Relaxed structures: SnF2

A uniaxial stress strained SnF2 along [100]. Positive strain is tensile. The atoms and the rest of the lattice relaxed, so that the only stress is the imposed one.

SnF2 (P212121), relaxed in rev-vdW-DF2 (VASP):
{"group": "P2_12_12_1", "cell": {"a": 4.674, "b": 5.381, "c": 8.24}, "sites": [["F", "4a", 0.0418, 0.6077, 0.5437], ["F", "4a", 0.0746, 0.2154, 0.3047], ["Sn", "4a", 0.2138, 0.0053, 0.6219]]}

SnF2 (P212121), -2% uniaxial strain along [100], relaxed in rev-vdW-DF2 (VASP):
{"group": "P2_12_12_1", "cell": {"a": 4.578, "b": 5.441, "c": 8.234}, "sites": [["F", "4a", 0.044, 0.6048, 0.5443], ["F", "4a", 0.0685, 0.2138, 0.3039], ["Sn", "4a", 0.2082, 0.0026, 0.6223]]}

SnF2 (P212121), -1% uniaxial strain along [100], relaxed in rev-vdW-DF2 (VASP):
{"group": "P2_12_12_1", "cell": {"a": 4.625, "b": 5.411, "c": 8.238}, "sites": [["F", "4a", 0.0432, 0.6061, 0.5439], ["F", "4a", 0.0714, 0.2144, 0.3043], ["Sn", "4a", 0.211, 0.0039, 0.6221]]}

SnF2 (P212121), +1% uniaxial strain along [100], relaxed in rev-vdW-DF2 (VASP):
{"group": "P2_12_12_1", "cell": {"a": 4.718, "b": 5.356, "c": 8.239}, "sites": [["F", "4a", 0.0397, 0.6093, 0.5439], ["F", "4a", 0.0769, 0.2165, 0.3048], ["Sn", "4a", 0.2159, 0.0065, 0.6219]]}

SnF2 (P212121), +2% uniaxial strain along [100], relaxed in rev-vdW-DF2 (VASP):
{"group": "P2_12_12_1", "cell": {"a": 4.765, "b": 5.328, "c": 8.239}, "sites": [["F", "4a", 0.0373, 0.6112, 0.544], ["F", "4a", 0.0798, 0.2179, 0.305], ["Sn", "4a", 0.2182, 0.0079, 0.6219]]}

SnF2 (P212121), +2% uniaxial strain along [100], other dimensions held, relaxed in rev-vdW-DF2 (VASP):
{"group": "P2_12_12_1", "cell": {"a": 4.765, "b": 5.383, "c": 8.24}, "sites": [["F", "4a", 0.0363, 0.6122, 0.5448], ["F", "4a", 0.0785, 0.2198, 0.3042], ["Sn", "4a", 0.2192, 0.0052, 0.6223]]}
